Relaxed structures: Sc3AsSe2

In Sc3AsSe2, a fraction x of the Se atoms was replaced by S. Every composition used one cell of 12 atoms with 4 of these sites, and the atoms and the lattice relaxed.

Sc3AsSe2 (C2/m), relaxed in r2SCAN (our DFT code):
{"group": "C2/m", "cell": {"a": 6.683, "b": 11.645, "c": 3.868, "beta": 125.35}, "sites": [["As", "2d", 0, 0.5, 0.5], ["Sc", "2a", 0, 0, 0], ["Sc", "4g", 0, 0.343, 0], ["Se", "4h", 0, 0.169, 0.5]]}

Sc3AsSe2 (C2/m), relaxed in PBEsol (our DFT code):
{"group": "C2/m", "cell": {"a": 6.607, "b": 11.488, "c": 3.822, "beta": 125.32}, "sites": [["As", "2d", 0, 0.5, 0.5], ["Sc", "2a", 0, 0, 0], ["Sc", "4g", 0, 0.3409, 0], ["Se", "4h", 0, 0.1687, 0.5]]}

Sc3AsSe2 (started in C2/m), relaxed in BEEF-vdW (VASP):
{"group": "Immm", "cell": {"a": 3.895, "b": 5.482, "c": 11.742}, "sites": [["As", "2d", 0, 0.5, 0], ["Sc", "2a", 0, 0, 0], ["Sc", "4i", 0, 0, 0.3443], ["Se", "4j", 0, 0.5, 0.3309]]}

Sc3AsSe2 (C2/m), relaxed in HSE03 (our DFT code):
{"group": "C2/m", "cell": {"a": 6.665, "b": 11.618, "c": 3.858, "beta": 125.35}, "sites": [["As", "2d", 0, 0.5, 0.5], ["Sc", "2a", 0, 0, 0], ["Sc", "4g", 0, 0.3431, 0], ["Se", "4h", 0, 0.1692, 0.5]]}

Sc3AsSe2 (C2/m), relaxed in HSE06 (our DFT code):
{"group": "C2/m", "cell": {"a": 6.659, "b": 11.613, "c": 3.855, "beta": 125.36}, "sites": [["As", "2d", 0, 0.5, 0.5], ["Sc", "2a", 0, 0, 0], ["Sc", "4g", 0, 0.3435, 0], ["Se", "4h", 0, 0.1693, 0.5]]}

Sc6As2Se3S (C2), relaxed in PBEsol (our DFT code):
{"group": "C2", "cell": {"a": 6.566, "b": 11.367, "c": 6.572, "beta": 109.4}, "sites": [["As", "2a", 0, 0.7511, 0], ["As", "2b", 0, 0.2459, 0.5], ["S", "2a", 0, 0.4185, 0], ["Sc", "4c", 0.2366, 0.4096, 0.7569], ["Sc", "4c", 0.2398, 0.2566, 0.2412], ["Sc", "4c", 0.2404, 0.584, 0.2418], ["Se", "2a", 0, 0.0804, 0], ["Se", "2b", 0, 0.5854, 0.5], ["Se", "2b", 0, 0.9183, 0.5]]}

Sc6As2Se3S (C2), relaxed in BEEF-vdW (VASP):
{"group": "C2", "cell": {"a": 6.681, "b": 11.601, "c": 6.686, "beta": 109.38}, "sites": [["As", "2a", 0, 0.746, 0], ["As", "2b", 0, 0.251, 0.5], ["S", "2b", 0, 0.9191, 0.5], ["Sc", "4c", 0.2358, 0.9069, 0.2577], ["Sc", "4c", 0.2389, 0.7571, 0.7406], ["Sc", "4c", 0.2406, 0.0866, 0.7424], ["Se", "2a", 0, 0.0844, 0], ["Se", "2a", 0, 0.4183, 0], ["Se", "2b", 0, 0.58, 0.5]]}

Sc6As2Se3S (C2), relaxed in HSE03 (our DFT code):
{"group": "C2", "cell": {"a": 6.626, "b": 11.485, "c": 6.63, "beta": 109.38}, "sites": [["As", "2a", 0, 0.7461, 0], ["As", "2b", 0, 0.2509, 0.5], ["S", "2b", 0, 0.919, 0.5], ["Sc", "4c", 0.2361, 0.9078, 0.2579], ["Sc", "4c", 0.2395, 0.7571, 0.7412], ["Sc", "4c", 0.2404, 0.0855, 0.7422], ["Se", "2a", 0, 0.0844, 0], ["Se", "2a", 0, 0.4187, 0], ["Se", "2b", 0, 0.5801, 0.5]]}

Sc3AsSeS (Imm2), relaxed in PBEsol (our DFT code):
{"group": "Imm2", "cell": {"a": 3.76, "b": 5.322, "c": 11.301}, "sites": [["As", "2b", 0, 0.5, 0.9967], ["S", "2b", 0, 0.5, 0.6683], ["Sc", "2a", 0, 0, 0.0123], ["Sc", "2a", 0, 0, 0.3283], ["Sc", "2a", 0, 0, 0.6598], ["Se", "2b", 0, 0.5, 0.3347]]}

Sc3AsSeS (started in Imm2), relaxed in BEEF-vdW (VASP):
{"group": "C2", "cell": {"a": 6.63, "b": 11.51, "c": 3.827, "beta": 125.24}, "sites": [["As", "2b", 0, 0.5034, 0.5], ["S", "2b", 0, 0.8315, 0.5], ["Sc", "2a", 0, 0.3426, 0], ["Sc", "2a", 0, 0.6698, 0], ["Sc", "2a", 0, 0.9867, 0], ["Se", "2b", 0, 0.1661, 0.5]]}

Sc3AsSeS (Imm2), relaxed in HSE03 (our DFT code):
{"group": "Imm2", "cell": {"a": 3.795, "b": 5.371, "c": 11.408}, "sites": [["As", "2a", 0, 0, 0.0032], ["S", "2a", 0, 0, 0.3313], ["Sc", "2b", 0, 0.5, 0.3418], ["Sc", "2b", 0, 0.5, 0.6705], ["Sc", "2b", 0, 0.5, 0.9871], ["Se", "2a", 0, 0, 0.6661]]}

Sc3AsSeS (started in Imm2), relaxed in HSE06 (our DFT code):
{"group": "C2", "cell": {"a": 6.571, "b": 11.401, "c": 3.792, "beta": 125.23}, "sites": [["As", "2b", 0, 0.4968, 0.5], ["S", "2b", 0, 0.1687, 0.5], ["Sc", "2a", 0, 0.0131, 0], ["Sc", "2a", 0, 0.3294, 0], ["Sc", "2a", 0, 0.6581, 0], ["Se", "2b", 0, 0.8339, 0.5]]}

Sc6As2SeS3 (C2), relaxed in PBEsol (our DFT code):
{"group": "C2", "cell": {"a": 6.471, "b": 11.178, "c": 6.478, "beta": 109.46}, "sites": [["As", "2a", 0, 0.7505, 0], ["As", "2b", 0, 0.2461, 0.5], ["S", "2a", 0, 0.4151, 0], ["S", "2b", 0, 0.5843, 0.5], ["S", "2b", 0, 0.9191, 0.5], ["Sc", "4c", 0.2388, 0.5791, 0.2566], ["Sc", "4c", 0.2415, 0.7557, 0.7424], ["Sc", "4c", 0.2416, 0.4154, 0.7436], ["Se", "2a", 0, 0.0846, 0]]}

Sc6As2SeS3 (C2), relaxed in BEEF-vdW (VASP):
{"group": "C2", "cell": {"a": 6.582, "b": 11.387, "c": 6.586, "beta": 109.48}, "sites": [["As", "2a", 0, 0.746, 0], ["As", "2b", 0, 0.2504, 0.5], ["S", "2a", 0, 0.0837, 0], ["S", "2a", 0, 0.4193, 0], ["S", "2b", 0, 0.9158, 0.5], ["Sc", "4c", 0.2378, 0.0809, 0.7573], ["Sc", "4c", 0.2409, 0.9132, 0.2441], ["Sc", "4c", 0.2414, 0.2564, 0.2424], ["Se", "2b", 0, 0.584, 0.5]]}

Sc6As2SeS3 (C2), relaxed in HSE03 (our DFT code):
{"group": "C2", "cell": {"a": 6.532, "b": 11.285, "c": 6.537, "beta": 109.45}, "sites": [["As", "2a", 0, 0.7461, 0], ["As", "2b", 0, 0.2505, 0.5], ["S", "2a", 0, 0.0837, 0], ["S", "2a", 0, 0.4194, 0], ["S", "2b", 0, 0.9159, 0.5], ["Sc", "4c", 0.2383, 0.0803, 0.7574], ["Sc", "4c", 0.241, 0.9139, 0.2437], ["Sc", "4c", 0.2416, 0.2561, 0.2425], ["Se", "2b", 0, 0.5838, 0.5]]}

Sc3AsS2 (C2/m), relaxed in r2SCAN (our DFT code):
{"group": "C2/m", "cell": {"a": 6.501, "b": 11.231, "c": 3.754, "beta": 125.25}, "sites": [["As", "2d", 0, 0.5, 0.5], ["S", "4h", 0, 0.1665, 0.5], ["Sc", "2a", 0, 0, 0], ["Sc", "4g", 0, 0.3314, 0]]}

Sc3AsS2 (C2/m), relaxed in PBEsol (our DFT code):
{"group": "C2/m", "cell": {"a": 6.424, "b": 11.089, "c": 3.709, "beta": 125.25}, "sites": [["As", "2d", 0, 0.5, 0.5], ["S", "4h", 0, 0.1658, 0.5], ["Sc", "2a", 0, 0, 0], ["Sc", "4g", 0, 0.3295, 0]]}

Sc3AsS2 (C2/m), relaxed in BEEF-vdW (VASP):
{"group": "C2/m", "cell": {"a": 6.531, "b": 11.287, "c": 3.77, "beta": 125.24}, "sites": [["As", "2d", 0, 0.5, 0.5], ["S", "4h", 0, 0.1663, 0.5], ["Sc", "2a", 0, 0, 0], ["Sc", "4g", 0, 0.3313, 0]]}

Sc3AsS2 (C2/m), relaxed in HSE03 (our DFT code):
{"group": "C2/m", "cell": {"a": 6.484, "b": 11.189, "c": 3.744, "beta": 125.24}, "sites": [["As", "2d", 0, 0.5, 0.5], ["S", "4h", 0, 0.1664, 0.5], ["Sc", "2a", 0, 0, 0], ["Sc", "4g", 0, 0.3309, 0]]}

Sc3AsS2 (C2/m), relaxed in HSE06 (our DFT code):
{"group": "C2/m", "cell": {"a": 6.48, "b": 11.181, "c": 3.741, "beta": 125.24}, "sites": [["As", "2d", 0, 0.5, 0.5], ["S", "4h", 0, 0.1664, 0.5], ["Sc", "2a", 0, 0, 0], ["Sc", "4g", 0, 0.331, 0]]}
